Relaxed structures: NaAgF4

In NaAgF4, one Na atom in 4 was replaced by Mg, K or Ca. All runs used one cell of 24 atoms, in which the atoms and the lattice relaxed.

NaAgF4 (Fmmm), relaxed in r2SCAN (VASP):
{"group": "Fmmm", "cell": {"a": 7.739, "b": 7.753, "c": 10.416}, "sites": [["Ag", "4a", 0, 0, 0], ["Ag", "4b", 0, 0, 0.5], ["F", "16m", 0, 0.1804, 0.3722], ["F", "16n", 0.1805, 0, 0.1279], ["Na", "8f", 0.25, 0.25, 0.25]]}

NaAgF4 (started in Fmmm), relaxed in PBEsol (Quantum ESPRESSO) (doubtful: it relaxed to a cell whose proportions differ from the given one's by over 8%):
{"group": "I4/mcm", "cell": {"a": 5.552, "c": 10.548}, "sites": [["Ag", "4d", 0, 0.5, 0], ["F", "16l", 0.1778, 0.3222, 0.3735], ["Na", "4a", 0, 0, 0.25]]}

Mg substituting for Na in NaAgF4 (Fmmm), 1 in 4, spin-polarized, relaxed in r2SCAN (VASP):
{"group": "C222", "cell": {"a": 7.685, "b": 10.287, "c": 7.594}, "sites": [["Ag", "4k", 0.25, 0.25, 0.2545], ["Ag", "4k", 0.25, 0.25, 0.7623], ["F", "8l", 0.0526, 0.1283, 0.7581], ["F", "8l", 0.0734, 0.3935, 0.7725], ["F", "8l", 0.2294, 0.3844, 0.0696], ["F", "8l", 0.241, 0.3788, 0.4411], ["Mg", "2b", 0, 0.5, 0], ["Na", "2a", 0, 0, 0], ["Na", "2c", 0, 0.5, 0.5], ["Na", "2d", 0, 0, 0.5]]}

Mg substituting for Na in NaAgF4 (Fmmm), 1 in 4, spin-polarized, relaxed in PBEsol (Quantum ESPRESSO) (doubtful: it relaxed to a cell whose proportions differ from the given one's by over 8%):
{"group": "C222", "cell": {"a": 7.776, "b": 10.324, "c": 7.691}, "sites": [["Ag", "4k", 0.25, 0.25, 0.2542], ["Ag", "4k", 0.25, 0.25, 0.7646], ["F", "8l", 0.0535, 0.1301, 0.7591], ["F", "8l", 0.0768, 0.394, 0.7742], ["F", "8l", 0.228, 0.3836, 0.0713], ["F", "8l", 0.2406, 0.3784, 0.4385], ["Mg", "2b", 0, 0.5, 0], ["Na", "2a", 0, 0, 0], ["Na", "2c", 0, 0.5, 0.5], ["Na", "2d", 0, 0, 0.5]]}

K substituting for Na in NaAgF4 (Fmmm), 1 in 4, relaxed in r2SCAN (VASP):
{"group": "C222", "cell": {"a": 7.882, "b": 10.668, "c": 7.897}, "sites": [["Ag", "4k", 0.25, 0.25, 0.251], ["Ag", "4k", 0.25, 0.25, 0.736], ["F", "8l", 0.062, 0.3661, 0.7312], ["F", "8l", 0.0848, 0.1167, 0.7427], ["F", "8l", 0.2301, 0.1275, 0.0728], ["F", "8l", 0.2406, 0.124, 0.4265], ["K", "2b", 0, 0.5, 0], ["Na", "2a", 0, 0, 0], ["Na", "2c", 0, 0.5, 0.5], ["Na", "2d", 0, 0, 0.5]]}

K substituting for Na in NaAgF4 (Fmmm), 1 in 4, relaxed in PBEsol (Quantum ESPRESSO) (doubtful: it relaxed to a cell whose proportions differ from the given one's by over 8%):
{"group": "C222", "cell": {"a": 7.984, "b": 10.767, "c": 8.003}, "sites": [["Ag", "4k", 0.25, 0.25, 0.2514], ["Ag", "4k", 0.25, 0.25, 0.7366], ["F", "8l", 0.0659, 0.3662, 0.7336], ["F", "8l", 0.0861, 0.1185, 0.7427], ["F", "8l", 0.2333, 0.1277, 0.0764], ["F", "8l", 0.2419, 0.1253, 0.4246], ["K", "2b", 0, 0.5, 0], ["Na", "2a", 0, 0, 0], ["Na", "2c", 0, 0.5, 0.5], ["Na", "2d", 0, 0, 0.5]]}

Ca substituting for Na in NaAgF4 (Fmmm), 1 in 4, spin-polarized, relaxed in r2SCAN (VASP):
{"group": "C222", "cell": {"a": 7.766, "b": 10.508, "c": 7.771}, "sites": [["Ag", "4k", 0.25, 0.25, 0.2552], ["Ag", "4k", 0.25, 0.25, 0.7491], ["Ca", "2b", 0, 0.5, 0], ["F", "8l", 0.0629, 0.1251, 0.7522], ["F", "8l", 0.0704, 0.3836, 0.7537], ["F", "8l", 0.2439, 0.3799, 0.0698], ["F", "8l", 0.2463, 0.3786, 0.4369], ["Na", "2a", 0, 0, 0], ["Na", "2c", 0, 0.5, 0.5], ["Na", "2d", 0, 0, 0.5]]}

Ca substituting for Na in NaAgF4 (Fmmm), 1 in 4, spin-polarized, relaxed in PBEsol (Quantum ESPRESSO) (doubtful: it relaxed to a cell whose proportions differ from the given one's by over 8%):
{"group": "C222", "cell": {"a": 7.852, "b": 10.544, "c": 7.843}, "sites": [["Ag", "4k", 0.25, 0.25, 0.2549], ["Ag", "4k", 0.25, 0.25, 0.7525], ["Ca", "2b", 0, 0.5, 0], ["F", "8l", 0.0623, 0.1277, 0.754], ["F", "8l", 0.0751, 0.3855, 0.7575], ["F", "8l", 0.2399, 0.3798, 0.0721], ["F", "8l", 0.2448, 0.3777, 0.4351], ["Na", "2a", 0, 0, 0], ["Na", "2c", 0, 0.5, 0.5], ["Na", "2d", 0, 0, 0.5]]}
